Relaxed structures: Cs2Cd2SnTe4

Films of Cs2Cd2SnTe4 with (010) faces were cut to different thicknesses. Each has the bulk's composition, and bare surfaces. Indices refer to the conventional cell of the ordered crystal (C2/m). The in-plane lattice was held at the bulk's, and all atoms relaxed.

Cs2Cd2SnTe4 (C2/m), relaxed in HSE06:
{"group": "C2/m", "cell": {"a": 17.413, "b": 4.712, "c": 9.019, "beta": 108.4}, "sites": [["Cd", "4i", 0.1687, 0.5, 0.9751], ["Cs", "4i", 0.1278, 0, 0.5534], ["Sn", "2a", 0, 0, 0], ["Te", "4i", 0.0139, 0.5, 0.7634], ["Te", "4i", 0.2003, 0, 0.1713]]}

Cs2Cd2SnTe4 (C2/m), relaxed in PBEsol:
{"group": "C2/m", "cell": {"a": 17.038, "b": 4.644, "c": 8.827, "beta": 108.44}, "sites": [["Cd", "4i", 0.1685, 0.5, 0.9736], ["Cs", "4i", 0.1288, 0, 0.5591], ["Sn", "2a", 0, 0, 0], ["Te", "4i", 0.0111, 0.5, 0.7579], ["Te", "4i", 0.1992, 0, 0.1747]]}

The (010) surface of Cs2Cd2SnTe4 (C2/m), 4.6 Å film, relaxed in HSE06:
18
Lattice="16.8952 -0.0022 0 -1.8795 8.8205 0 0 0 15.3222" pbc="T T F"
Cs 10.76 0.861 6.314
Cs 4.256 7.957 6.314
Te 4.094 4.129 6.507
Sn 7.508 4.409 6.466
Te 10.922 4.689 6.507
Cd 2.277 2.062 6.939
Cd 12.738 6.756 6.939
Te -0.424 2.158 6.999
Te 15.44 6.66 6.999
Te 7.932 2.251 8.323
Te 7.083 6.567 8.323
Cd 5.231 2.347 8.383
Cd 9.785 6.471 8.383
Te 3.414 0.28 8.815
Te 11.602 8.538 8.815
Sn 0 0 8.856
Cs 13.644 3.546 9.008
Cs 1.372 5.272 9.008

The (010) surface of Cs2Cd2SnTe4 (C2/m), 4.6 Å film, relaxed in PBEsol:
18
Lattice="16.5254 0 0 -1.8373 8.634 0 0 0 15.3222" pbc="T T F"
Cs 10.568 0.792 6.286
Cs 4.12 7.842 6.286
Sn 7.344 4.317 6.432
Te 4.019 4.067 6.487
Te 10.669 4.567 6.487
Cd 2.216 2.013 6.954
Te 16.058 2.152 7.029
Te -1.37 6.482 7.029
Cd 12.472 6.621 6.954
Te 7.811 2.165 8.294
Te 6.877 6.469 8.294
Cd 5.128 2.304 8.368
Cd 9.56 6.33 8.368
Te 3.325 0.25 8.835
Te 11.363 8.384 8.835
Sn 0 0 8.891
Cs 13.302 3.525 9.036
Cs 1.386 5.109 9.036

The (010) surface of Cs2Cd2SnTe4 (C2/m), 4.6 Å film, relaxed in r2SCAN:
18
Lattice="16.8627 0.0219 0 -1.8633 8.8147 0 0 0 15.3222" pbc="T T F"
Cs 10.787 0.859 6.267
Cs 4.212 7.978 6.267
Te 4.079 4.113 6.446
Sn 7.5 4.418 6.424
Te 10.92 4.724 6.446
Cd 2.268 2.055 6.976
Te -0.436 2.168 7.04
Te 15.435 6.669 7.04
Cd 12.731 6.781 6.976
Te 7.935 2.251 8.283
Cd 5.232 2.363 8.346
Cd 9.768 6.474 8.346
Te 7.064 6.586 8.283
Sn 0 0 8.898
Te 3.42 0.306 8.876
Te 11.579 8.531 8.876
Cs 13.575 3.581 9.056
Cs 1.424 5.255 9.056

The (010) surface of Cs2Cd2SnTe4 (C2/m), 7.0 Å film, relaxed in HSE06:
27
Lattice="16.8952 -0.0022 0 -1.8795 8.8205 0 0 0 17.6444" pbc="T T F"
Cs 13.089 1.646 5.372
Cs 1.926 7.172 5.372
Te 4.206 4.143 6.347
Te 10.809 4.676 6.347
Te -0.337 2.184 6.414
Te 15.353 6.634 6.414
Cd 2.301 2.187 6.758
Sn 7.508 4.409 6.778
Cd 12.715 6.631 6.758
Sn 0 0 8.822
Te 3.316 0.38 8.822
Te 7.728 2.327 8.822
Cd 4.934 2.904 8.822
Cs 14.105 3.716 8.822
Cs 0.911 5.102 8.822
Cd 10.082 5.914 8.822
Te 7.288 6.491 8.822
Te 11.699 8.439 8.822
Cd 2.301 2.187 10.886
Sn 7.508 4.409 10.867
Cd 12.715 6.631 10.886
Te -0.337 2.184 11.23
Te 15.353 6.634 11.23
Te 4.206 4.143 11.297
Te 10.809 4.676 11.297
Cs 13.089 1.646 12.272
Cs 1.926 7.172 12.272

The (010) surface of Cs2Cd2SnTe4 (C2/m), 7.0 Å film, relaxed in PBEsol:
27
Lattice="16.5254 0 0 -1.8373 8.634 0 0 0 17.6444" pbc="T T F"
Cs 12.718 1.565 5.464
Cs 1.97 7.069 5.464
Te -0.393 2.149 6.449
Te 4.133 4.036 6.361
Te 10.555 4.598 6.361
Te 15.081 6.485 6.449
Cd 2.236 2.095 6.767
Sn 7.344 4.317 6.807
Cd 12.452 6.539 6.767
Sn 0 0 8.822
Te 3.235 0.31 8.822
Te 7.611 2.206 8.822
Cd 4.843 2.797 8.822
Cs 13.754 3.697 8.822
Cs 0.934 4.937 8.822
Cd 9.845 5.837 8.822
Te 7.077 6.428 8.822
Te 11.453 8.324 8.822
Sn 7.344 4.317 10.837
Cd 2.236 2.095 10.877
Cd 12.452 6.539 10.877
Te -0.393 2.149 11.196
Te 15.081 6.485 11.196
Te 4.133 4.036 11.283
Te 10.555 4.598 11.283
Cs 12.718 1.565 12.18
Cs 1.97 7.069 12.18

The (010) surface of Cs2Cd2SnTe4 (C2/m), 7.0 Å film, relaxed in r2SCAN:
27
Lattice="16.8627 0.0219 0 -1.8633 8.8147 0 0 0 17.6444" pbc="T T F"
Cs 13.058 1.622 5.376
Cs 1.941 7.214 5.376
Te -0.321 2.192 6.404
Te 4.205 4.151 6.357
Te 10.794 4.685 6.357
Te 15.32 6.645 6.404
Cd 2.313 2.183 6.773
Sn 7.5 4.418 6.779
Cd 12.687 6.654 6.773
Sn 0 0 8.822
Te 3.325 0.356 8.822
Te 7.731 2.318 8.822
Cd 4.935 2.892 8.822
Cs 14.062 3.734 8.822
Cs 0.937 5.103 8.822
Cd 10.064 5.945 8.822
Te 7.269 6.518 8.822
Te 11.675 8.481 8.822
Cd 2.313 2.183 10.871
Sn 7.5 4.418 10.865
Cd 12.687 6.654 10.871
Te -0.321 2.192 11.24
Te 15.32 6.645 11.24
Te 4.205 4.151 11.288
Te 10.794 4.685 11.288
Cs 13.058 1.622 12.268
Cs 1.941 7.214 12.268

The (010) surface of Cs2Cd2SnTe4 (C2/m), 9.3 Å film, relaxed in HSE06:
36
Lattice="16.8952 -0.0022 0 -1.8795 8.8205 0 0 0 19.9666" pbc="T T F"
Cs 10.835 0.681 6.269
Cs 4.181 8.137 6.269
Te -0.331 2.181 6.452
Te 4.185 4.31 6.504
Sn 7.508 4.409 6.545
Te 10.83 4.508 6.504
Te 15.347 6.637 6.452
Cd 2.328 2.302 6.753
Cd 12.688 6.516 6.753
Te 7.743 2.131 8.338
Te 7.273 6.687 8.338
Sn 0 0 8.36
Te 3.339 0.389 8.694
Te 11.677 8.429 8.694
Cd 5.075 2.883 8.811
Cd 9.94 5.935 8.811
Cs 14.015 3.559 8.911
Cs 1.001 5.259 8.911
Cs 10.388 0.848 11.056
Cs 4.627 7.971 11.056
Cd 2.433 1.526 11.156
Cd 12.583 7.293 11.156
Te 4.169 4.02 11.272
Te 10.846 4.798 11.272
Te -0.235 2.278 11.629
Sn 7.508 4.409 11.606
Te 15.251 6.54 11.629
Cd 5.18 2.107 13.214
Cd 9.836 6.711 13.214
Sn 0 0 13.421
Te 3.322 0.099 13.463
Te 7.839 2.228 13.515
Te 7.177 6.59 13.515
Te 11.693 8.719 13.463
Cs 13.568 3.726 13.697
Cs 1.448 5.093 13.697

The (010) surface of Cs2Cd2SnTe4 (C2/m), 9.3 Å film, relaxed in PBEsol:
36
Lattice="16.5254 0 0 -1.8373 8.634 0 0 0 19.9666" pbc="T T F"
Cs 10.607 0.669 6.36
Cs 4.081 7.965 6.36
Te 4.106 4.165 6.477
Te 10.582 4.469 6.477
Te -0.398 2.152 6.572
Sn 7.344 4.317 6.631
Te 15.086 6.482 6.572
Cd 2.249 2.182 6.804
Cd 12.439 6.452 6.804
Te 7.631 2.056 8.445
Te 7.057 6.578 8.445
Sn 0 0 8.529
Te 3.252 0.314 8.761
Cd 4.949 2.772 8.793
Cd 9.739 5.862 8.793
Te 11.436 8.32 8.761
Cs 13.657 3.591 8.936
Cs 1.031 5.043 8.936
Cs 10.212 0.726 11.031
Cs 4.476 7.908 11.031
Cd 2.395 1.545 11.174
Te 4.092 4.003 11.206
Te 10.596 4.631 11.206
Cd 12.293 7.089 11.174
Sn 7.344 4.317 11.438
Te -0.287 2.261 11.521
Te 14.975 6.373 11.521
Cd 5.095 2.135 13.163
Cd 9.593 6.499 13.163
Sn 0 0 13.336
Te 7.742 2.165 13.395
Te 6.946 6.469 13.395
Te 3.238 0.152 13.489
Te 11.45 8.482 13.489
Cs 13.262 3.648 13.606
Cs 1.426 4.986 13.606

The (010) surface of Cs2Cd2SnTe4 (C2/m), 9.3 Å film, relaxed in r2SCAN:
36
Lattice="16.8627 0.0219 0 -1.8633 8.8147 0 0 0 19.9666" pbc="T T F"
Cs 10.843 0.687 6.228
Cs 4.157 8.15 6.228
Te -0.342 2.192 6.468
Te 4.172 4.307 6.495
Sn 7.5 4.418 6.534
Te 10.828 4.53 6.495
Te 15.342 6.644 6.468
Cd 2.317 2.298 6.775
Cd 12.682 6.538 6.775
Te 7.742 2.129 8.325
Te 7.257 6.708 8.325
Sn 0 0 8.374
Te 3.331 0.379 8.711
Te 11.668 8.458 8.711
Cd 5.072 2.876 8.802
Cd 9.928 5.961 8.802
Cs 13.984 3.613 8.954
Cs 1.015 5.224 8.954
Cs 10.378 0.827 11.013
Cs 4.621 8.009 11.013
Cd 2.428 1.542 11.165
Cd 12.571 7.294 11.165
Te 4.168 4.04 11.255
Te 10.831 4.797 11.255
Te -0.243 2.29 11.642
Sn 7.5 4.418 11.592
Te 15.242 6.547 11.642
Cd 5.183 2.12 13.191
Cd 9.817 6.716 13.191
Sn 0 0 13.433
Te 3.328 0.112 13.471
Te 7.842 2.226 13.499
Te 7.157 6.61 13.499
Te 11.671 8.725 13.471
Cs 13.52 3.753 13.739
Cs 1.48 5.083 13.739
